Relaxed structures: CoAgAl2

One point defect at a time was put into CoAgAl2: Co vacancy; Ag vacancy; Co-on-Ag antisite. The perfect cell has 32 atoms. Its lattice was held, and the atoms relaxed.

A neutral Co vacancy in CoAgAl2 (P4/mmm), 32-atom cell, spin-polarized, relaxed in PBEsol:
{"group": "I4/mmm", "cell": {"a": 8.072, "c": 13.373}, "sites": [["Ag", "4d", 0, 0.5, 0.25], ["Ag", "4e", 0, 0, 0.2431], ["Ag", "8f", 0.25, 0.25, 0.25], ["Al", "16n", 0, 0.2445, 0.1001], ["Al", "16n", 0, 0.2498, 0.3948], ["Co", "2b", 0, 0, 0.5], ["Co", "4c", 0, 0.5, 0], ["Co", "8h", 0.2454, 0.2454, 0.5]]}

A neutral Ag vacancy in CoAgAl2 (P4/mmm), 32-atom cell, spin-polarized, relaxed in PBEsol:
{"group": "I4/mmm", "cell": {"a": 8.072, "c": 13.373}, "sites": [["Ag", "2b", 0, 0, 0.5], ["Ag", "4c", 0, 0.5, 0], ["Ag", "8h", 0.2447, 0.2447, 0], ["Al", "16n", 0, 0.2469, 0.1443], ["Al", "16n", 0, 0.2507, 0.354], ["Co", "4d", 0, 0.5, 0.25], ["Co", "4e", 0, 0, 0.2507], ["Co", "8f", 0.25, 0.25, 0.25]]}

A neutral Co-on-Ag antisite in CoAgAl2 (P4/mmm), 32-atom cell, spin-polarized, relaxed in PBEsol:
{"group": "I4/mmm", "cell": {"a": 8.072, "c": 13.373}, "sites": [["Ag", "2b", 0, 0, 0.5], ["Ag", "4c", 0, 0.5, 0], ["Ag", "8h", 0.2472, 0.2472, 0], ["Al", "16n", 0, 0.244, 0.1413], ["Al", "16n", 0, 0.2503, 0.3526], ["Co", "2a", 0, 0, 0], ["Co", "4d", 0, 0.5, 0.25], ["Co", "4e", 0, 0, 0.2485], ["Co", "8f", 0.25, 0.25, 0.25]]}
